Relaxed structures: Ta4MoS8

In Ta4MoS8, every Mo atom was replaced by Ni, Ru or W. Each began in the structure of Ta4MoS8, and the atoms and the lattice relaxed within its symmetry.

Ta4NiS8 (P-3m1), relaxed in PBE+D3(BJ) (VASP):
{"group": "P-3m1", "cell": {"a": 3.311, "c": 23.439}, "sites": [["Ni", "1b", 0, 0, 0.5], ["S", "2d", "1/3", "2/3", 0.3089], ["S", "2d", "1/3", "2/3", 0.4421], ["S", "2d", "1/3", "2/3", 0.8085], ["S", "2d", "1/3", "2/3", 0.9417], ["Ta", "2c", 0, 0, 0.1248], ["Ta", "2c", 0, 0, 0.3753]]}
